Computed properties of La4Cu3Ge (Pmm2)

La4Cu3Ge was modelled from La4Au3Ge (Pmm2) by replacing Au by Cu.

Method
We optimised the atoms and lattice with plane-wave PBEsol in our DFT code, keeping the symmetry. For comparison we relaxed it with the hybrid HSE06 (our DFT code), the machine-learned potential MACE-MPA-0 and the hybrid HISS (our DFT code).

Computing times, on virtual CPUs of a shared AMD EPYC server
Method | k-points | One run
PBEsol (our DFT code) | 10×9×4 | 1.7 min on 1 CPU
TM (VASP) | 10×9×4 | not given
HISS (our DFT code) | 8×7×3 | 80 s on 6 CPUs
HSE06 (our DFT code) | 8×7×3 | 84 s on 6 CPUs
MACE-MPA-0 | n/a | under 1 s on 1 CPU
One run is the wall time to compute the 8-atom cell from scratch, at fixed geometry with those k-points, plus any analysis of its bands, orbitals and charges, which differs between methods.

HSE06 tends to make a metal's bands too wide and its moments too large, so a GGA is often nearer to measurement. HISS tends to make a metal's bands too wide and its moments too large, so a GGA is often nearer to measurement. HISS is a doubly range-separated hybrid on PBE, with exact exchange only at middle range. The density of states is a broadened average over interpolated bands, and can be 20% or more from the value at the Fermi level itself.

Structure
The crystal is orthorhombic (Pmm2). Its primitive cell in extended XYZ format, in Å:
8
Lattice="4.148 0 0 0 4.2917 0 0 0 10.8298" pbc="T T T"
Ge 2.074 2.146 0.742
La 0 0 10.694
La 0 2.146 3.095
La 2.074 0 5.32
La 2.074 2.146 8.437
Cu 0 0 7.545
Cu 0 2.146 6.232
Cu 2.074 0 2.161

Properties
Formation energy (eV/atom): PBEsol gives −0.298, HSE06 gives −0.349, MACE-MPA-0 gives −0.335
Volume per atom (Å³): PBEsol gives 24.10, HSE06 gives 26.05, MACE-MPA-0 gives 25.42, HISS gives 26.31
Bulk modulus (GPa): MACE-MPA-0 gives 42
Density of states within 0.4 eV of E_F (states/eV per atom): PBEsol gives 1.06, HSE06 gives 0.83, HISS gives 0.81

It has no band gap in PBEsol. It has none in HISS or HSE06 either. PBEsol in the program GPAW has no result, as it didn't converge within the allowed steps. LDA in the program GPAW has no result, as it didn't converge within the allowed steps.

Stability
At 0 K, PBEsol finds a vibration that is very soft or unstable.